Trigonal InCuSe from first principles

This crystal was built from InCuO (R-3m; itself made from Cu2O by substitution) by replacing O by Se.

Method
We optimised the atoms and lattice with plane-wave r2SCAN in VASP, keeping the symmetry. We then ran the hybrid HSE06 (VASP) on the result. For comparison we relaxed it with PBEsol (GPAW).

Computing times, on virtual CPUs of a shared AMD EPYC server
Method | k-points | One run
r2SCAN (VASP) | 5×5×5 | not given
r2SCAN (GPAW) | 5×5×5 | 62 min on 8 CPUs
PBEsol (GPAW) | 5×5×5 | 8.3 min on 8 CPUs
HSE06 (VASP) | 6×6×6 | not given
One run is the wall time to compute the 12-atom cell from scratch, at fixed geometry with those k-points, plus any analysis of its bands, orbitals and charges, which differs between methods. HSE06 (VASP) takes its exact exchange from every second k-point along each axis.

The cell's proportions changed by 38% as it relaxed. A machine-learned potential finds that this structure, once disturbed, distorts and gains at least 191 meV per atom. HSE06 tends to make a metal's bands too wide and its moments too large, so a GGA is often nearer to measurement. The density of states is a broadened average over interpolated bands, and can be 20% or more from the value at the Fermi level itself. A review of the runs doubts the density of states from r2SCAN (VASP) and PBEsol (GPAW), as the k-mesh, or the interpolation on it, may be too coarse. A review of the runs doubts the density of states, as the average over energy may be far from the value at the Fermi level itself, and can even change the other way.

Structure
The crystal is trigonal (R-3m). Its primitive cell in POSCAR format:
InCuSe
1.0
3.0834 1.7802 8.8804
-3.0834 1.7802 8.8804
0 -3.5604 8.8804
Se Cu In
4 4 4
Direct
0.8865 0.8865 0.8865
0.5847 0.5847 0.5847
0.4153 0.4153 0.4153
0.1135 0.1135 0.1135
0.5 0 0
0 0.5 0
0 0 0.5
0.5 0.5 0.5
0 0 0
0 0.5 0.5
0.5 0 0.5
0.5 0.5 0

Properties
Property | r2SCAN | HSE06 | PBEsol
Formation energy (eV/atom) | −0.023 | n/a | 0.076
Volume per atom (Å³) | 24.37 | n/a | 23.47
Density of states within 0.4 eV of E_F (states/eV per atom) | 0.37 | 0.13 | 0.34

It has no band gap in r2SCAN, and the states at the Fermi level are mainly Cu d and Se p. It has none in HSE06 either. With 6×6×6 k-points in place of 5×5×5, r2SCAN gives a density of states within 0.4 eV of E_F of 0.28 states/eV per atom. The machine-learned potential MACE-MPA-0 disagrees on the volume per atom, giving 27.14 Å³.

Stability
At 0 K, the machine-learned potential MACE-MPA-0 finds it unstable, with imaginary vibration at the zone centre (down to 71i cm⁻¹).